Relaxed structures: MgCl2

Sheets with different numbers of (0001) layers were taken from layered MgCl2, stacked as in the bulk. Each sheet stands free in vacuum, and its atoms and in-plane lattice relaxed.

MgCl2 (R-3m), relaxed in HSE06+D3 (VASP):
{"group": "R-3m", "cell": {"a": 3.631, "c": 18.033}, "sites": [["Cl", "6c", 0, 0, 0.2579], ["Mg", "3a", 0, 0, 0]]}

MgCl2 (R-3m), relaxed in rev-vdW-DF2 (Quantum ESPRESSO):
{"group": "R-3m", "cell": {"a": 3.644, "c": 17.514}, "sites": [["Cl", "6c", 0, 0, 0.2548], ["Mg", "3a", 0, 0, 0]]}

MgCl2 (R-3m), relaxed in PBEsol+D3 (GPAW):
{"group": "R-3m", "cell": {"a": 3.596, "c": 17.119}, "sites": [["Cl", "6c", 0, 0, 0.2533], ["Mg", "3a", 0, 0, 0]]}

A sheet of MgCl2 (R-3m), 1 layer, relaxed in HSE06+D3 (VASP):
3
Lattice="3.6299 0 0 -1.815 3.1436 0 0 0 15.7474" pbc="T T F"
Cl 0 2.096 6.508
Mg 0 0 7.874
Cl 1.815 1.048 9.239

A sheet of MgCl2 (R-3m), 1 layer, relaxed in rev-vdW-DF2 (Quantum ESPRESSO):
3
Lattice="3.6408 0 0 -1.8204 3.153 0 0 0 15.7474" pbc="T T F"
Cl 0 2.102 6.495
Mg 0 0 7.874
Cl 1.82 1.051 9.253

A sheet of MgCl2 (R-3m), 1 layer, relaxed in PBEsol+D3 (GPAW):
3
Lattice="3.5933 0 0 -1.7966 3.1119 0 0 0 15.7474" pbc="T T F"
Cl 0 2.075 6.493
Mg 0 0 7.874
Cl 1.797 1.037 9.254

A sheet of MgCl2 (R-3m), 1 layer, relaxed in LDA (CP2K):
3
Lattice="3.6185 0 0 -1.8092 3.1337 0 0 0 15.7474" pbc="T T F"
Cl 0 2.089 6.502
Mg 0 0 7.874
Cl 1.809 1.045 9.246

A sheet of MgCl2 (R-3m), 2 layers, relaxed in HSE06+D3 (VASP):
6
Lattice="3.6307 0 0 -1.8153 3.1443 0 0 0 21.5747" pbc="T T F"
Cl 0 2.096 6.411
Mg 0 0 7.775
Cl 1.815 1.048 9.135
Cl 0 0 12.439
Mg 1.815 1.048 13.8
Cl 0 2.096 15.164

A sheet of MgCl2 (R-3m), 2 layers, relaxed in rev-vdW-DF2 (Quantum ESPRESSO):
6
Lattice="3.6419 0 0 -1.8209 3.1539 0 0 0 21.5747" pbc="T T F"
Cl 0 2.103 6.478
Mg 0 0 7.857
Cl 1.821 1.051 9.234
Cl 0 0 12.341
Mg 1.821 1.051 13.718
Cl 0 2.103 15.096

A sheet of MgCl2 (R-3m), 2 layers, relaxed in PBEsol+D3 (GPAW):
6
Lattice="3.593 0 0 -1.7965 3.1116 0 0 0 21.5747" pbc="T T F"
Cl 0 2.074 6.528
Mg 0 0 7.908
Cl 1.796 1.037 9.283
Cl 0 0 12.292
Mg 1.796 1.037 13.667
Cl 0 2.074 15.047

A sheet of MgCl2 (R-3m), 2 layers, relaxed in LDA (CP2K):
6
Lattice="3.6266 0 0 -1.8133 3.1407 0 0 0 21.5747" pbc="T T F"
Cl 0 2.094 6.686
Mg 0 0 8.054
Cl 1.813 1.047 9.418
Cl 0 0 12.157
Mg 1.813 1.047 13.521
Cl 0 2.094 14.889

A sheet of MgCl2 (R-3m), 4 layers, relaxed in HSE06+D3 (VASP):
12
Lattice="3.6305 0 0 -1.8152 3.1441 0 0 0 33.2293" pbc="T T F"
Cl 0 2.096 6.212
Mg 0 0 7.577
Cl 1.815 1.048 8.937
Cl 0 0 12.249
Mg 1.815 1.048 13.609
Cl 0 2.096 14.969
Cl 1.815 1.048 18.26
Mg 0 2.096 19.62
Cl 0 0 20.98
Cl 0 2.096 24.292
Mg 0 0 25.653
Cl 1.815 1.048 27.017

A sheet of MgCl2 (R-3m), 4 layers, relaxed in rev-vdW-DF2 (Quantum ESPRESSO):
12
Lattice="3.6437 0 0 -1.8218 3.1555 0 0 0 33.2293" pbc="T T F"
Cl 0 2.104 6.486
Mg 0 0 7.864
Cl 1.822 1.052 9.24
Cl 0 0 12.327
Mg 1.822 1.052 13.703
Cl 0 2.104 15.078
Cl 1.822 1.052 18.152
Mg 0 2.104 19.527
Cl 0 0 20.902
Cl 0 2.104 23.99
Mg 0 0 25.365
Cl 1.822 1.052 26.743

A sheet of MgCl2 (R-3m), 4 layers, relaxed in r2SCAN+D3(BJ) (VASP):
12
Lattice="3.6073 0 0 -1.8037 3.124 0 0 0 33.2293" pbc="T T F"
Cl 0 2.083 6.49
Mg 0 0 7.861
Cl 1.804 1.041 9.228
Cl 0 0 12.333
Mg 1.804 1.041 13.699
Cl 0 2.083 15.065
Cl 1.804 1.041 18.164
Mg 0 2.083 19.53
Cl 0 0 20.897
Cl 0 2.083 24.001
Mg 0 0 25.368
Cl 1.804 1.041 26.739

A sheet of MgCl2 (R-3m), 4 layers, relaxed in PBEsol+D3 (GPAW):
12
Lattice="3.5939 0 0 -1.797 3.1124 0 0 0 33.2293" pbc="T T F"
Cl 0 2.075 6.621
Mg 0 0 8
Cl 1.797 1.037 9.374
Cl 0 0 12.372
Mg 1.797 1.037 13.745
Cl 0 2.075 15.118
Cl 1.797 1.037 18.111
Mg 0 2.075 19.484
Cl 0 0 20.858
Cl 0 2.075 23.855
Mg 0 0 25.229
Cl 1.797 1.037 26.609
